Relaxed structures: Zr12Al5InN6

In Zr12Al5InN6, every In atom was replaced by Sc, Ga or Tl. Each began in the structure of Zr12Al5InN6, and the atoms and the lattice relaxed within its symmetry.

Zr12ScAl5N6 (P-62m), relaxed in PBEsol (VASP):
{"group": "P-62m", "cell": {"a": 5.577, "c": 14.564}, "sites": [["Al", "2d", "1/3", "2/3", 0.5], ["Al", "3f", 0, 0.3339, 0], ["N", "6i", 0, 0.6676, 0.2458], ["Sc", "1b", 0, 0, 0.5], ["Zr", "2e", 0, 0, 0.1594], ["Zr", "4h", "1/3", "2/3", 0.1593], ["Zr", "6i", 0, 0.338, 0.3334]]}

Zr12Al5GaN6 (P-62m), relaxed in PBEsol (VASP):
{"group": "P-62m", "cell": {"a": 5.578, "c": 14.286}, "sites": [["Al", "2d", "1/3", "2/3", 0.5], ["Al", "3f", 0, 0.3329, 0], ["Ga", "1b", 0, 0, 0.5], ["N", "6i", 0, 0.6661, 0.2511], ["Zr", "2e", 0, 0, 0.1625], ["Zr", "4h", "1/3", "2/3", 0.1623], ["Zr", "6i", 0, 0.3325, 0.3395]]}

Zr12Al5TlN6 (P-62m), relaxed in PBEsol (VASP):
{"group": "P-62m", "cell": {"a": 5.592, "c": 14.433}, "sites": [["Al", "2c", "1/3", "2/3", 0], ["Al", "3g", 0, 0.6686, 0.5], ["N", "6i", 0, 0.3332, 0.2519], ["Tl", "1a", 0, 0, 0], ["Zr", "2e", 0, 0, 0.339], ["Zr", "4h", "1/3", "2/3", 0.3399], ["Zr", "6i", 0, 0.6638, 0.1649]]}
